Relaxed structures: LuFeNO

In LuFeNO, every Fe atom was replaced by Mg, Mn, Cu or Zn. Each began in the structure of LuFeNO, and the atoms and the lattice relaxed within its symmetry.

LuFeNO (P4/mmm), spin-polarized, relaxed in r2SCAN+rVV10:
{"group": "P4/mmm", "cell": {"a": 3.295, "c": 4.308}, "sites": [["Fe", "1d", 0.5, 0.5, 0.5], ["Lu", "1a", 0, 0, 0], ["N", "1c", 0.5, 0.5, 0], ["O", "1b", 0, 0, 0.5]]}

LuMnNO (P4/mmm), spin-polarized, not the ground state, relaxed in PBEsol:
{"group": "P4/mmm", "cell": {"a": 3.28, "c": 4.341}, "sites": [["Lu", "1a", 0, 0, 0], ["Mn", "1d", 0.5, 0.5, 0.5], ["N", "1c", 0.5, 0.5, 0], ["O", "1b", 0, 0, 0.5]]}

LuMnNO (P4/mmm), spin-polarized, not the ground state, relaxed in r2SCAN+rVV10:
{"group": "P4/mmm", "cell": {"a": 3.306, "c": 4.415}, "sites": [["Lu", "1a", 0, 0, 0], ["Mn", "1d", 0.5, 0.5, 0.5], ["N", "1c", 0.5, 0.5, 0], ["O", "1b", 0, 0, 0.5]]}

LuMnNO (P4/mmm), spin-polarized, not the ground state, relaxed in HSE06:
{"group": "P4/mmm", "cell": {"a": 3.334, "c": 4.451}, "sites": [["Lu", "1a", 0, 0, 0], ["Mn", "1d", 0.5, 0.5, 0.5], ["N", "1c", 0.5, 0.5, 0], ["O", "1b", 0, 0, 0.5]]}

LuCuNO (P4/mmm), unstable to distortion according to a learned potential, relaxed in PBEsol:
{"group": "P4/mmm", "cell": {"a": 3.271, "c": 4.27}, "sites": [["Cu", "1d", 0.5, 0.5, 0.5], ["Lu", "1a", 0, 0, 0], ["N", "1c", 0.5, 0.5, 0], ["O", "1b", 0, 0, 0.5]]}

LuCuNO (P4/mmm), unstable to distortion according to a learned potential, relaxed in r2SCAN+rVV10:
{"group": "P4/mmm", "cell": {"a": 3.28, "c": 4.275}, "sites": [["Cu", "1d", 0.5, 0.5, 0.5], ["Lu", "1a", 0, 0, 0], ["N", "1c", 0.5, 0.5, 0], ["O", "1b", 0, 0, 0.5]]}

LuCuNO (P4/mmm), unstable to distortion according to a learned potential, relaxed in HSE06:
{"group": "P4/mmm", "cell": {"a": 3.318, "c": 4.282}, "sites": [["Cu", "1d", 0.5, 0.5, 0.5], ["Lu", "1a", 0, 0, 0], ["N", "1c", 0.5, 0.5, 0], ["O", "1b", 0, 0, 0.5]]}

LuZnNO (P4/mmm), unstable to distortion according to a learned potential, relaxed in PBEsol:
{"group": "P4/mmm", "cell": {"a": 3.303, "c": 4.314}, "sites": [["Lu", "1a", 0, 0, 0], ["N", "1c", 0.5, 0.5, 0], ["O", "1b", 0, 0, 0.5], ["Zn", "1d", 0.5, 0.5, 0.5]]}

LuZnNO (P4/mmm), unstable to distortion according to a learned potential, relaxed in r2SCAN+rVV10:
{"group": "P4/mmm", "cell": {"a": 3.305, "c": 4.32}, "sites": [["Lu", "1a", 0, 0, 0], ["N", "1c", 0.5, 0.5, 0], ["O", "1b", 0, 0, 0.5], ["Zn", "1d", 0.5, 0.5, 0.5]]}

LuZnNO (P4/mmm), unstable to distortion according to a learned potential, relaxed in HSE06:
{"group": "P4/mmm", "cell": {"a": 3.333, "c": 4.329}, "sites": [["Lu", "1a", 0, 0, 0], ["N", "1c", 0.5, 0.5, 0], ["O", "1b", 0, 0, 0.5], ["Zn", "1d", 0.5, 0.5, 0.5]]}

LuMgNO (P4/mmm), held on the lattice of LuFeNO, relaxed in r2SCAN:
{"group": "P4/mmm", "cell": {"a": 3.311, "c": 4.314}, "sites": [["Lu", "1a", 0, 0, 0], ["Mg", "1d", 0.5, 0.5, 0.5], ["N", "1c", 0.5, 0.5, 0], ["O", "1b", 0, 0, 0.5]]}

LuMgNO (P4/mmm), held on the lattice of LuFeNO, relaxed in PBEsol:
{"group": "P4/mmm", "cell": {"a": 3.26, "c": 4.289}, "sites": [["Lu", "1a", 0, 0, 0], ["Mg", "1d", 0.5, 0.5, 0.5], ["N", "1c", 0.5, 0.5, 0], ["O", "1b", 0, 0, 0.5]]}

LuMgNO (P4/mmm), held on the lattice of LuFeNO, relaxed in r2SCAN+rVV10:
{"group": "P4/mmm", "cell": {"a": 3.295, "c": 4.308}, "sites": [["Lu", "1a", 0, 0, 0], ["Mg", "1d", 0.5, 0.5, 0.5], ["N", "1c", 0.5, 0.5, 0], ["O", "1b", 0, 0, 0.5]]}

LuMgNO (P4/mmm), held on the lattice of LuFeNO, relaxed in HSE06:
{"group": "P4/mmm", "cell": {"a": 3.344, "c": 4.329}, "sites": [["Lu", "1a", 0, 0, 0], ["Mg", "1d", 0.5, 0.5, 0.5], ["N", "1c", 0.5, 0.5, 0], ["O", "1b", 0, 0, 0.5]]}
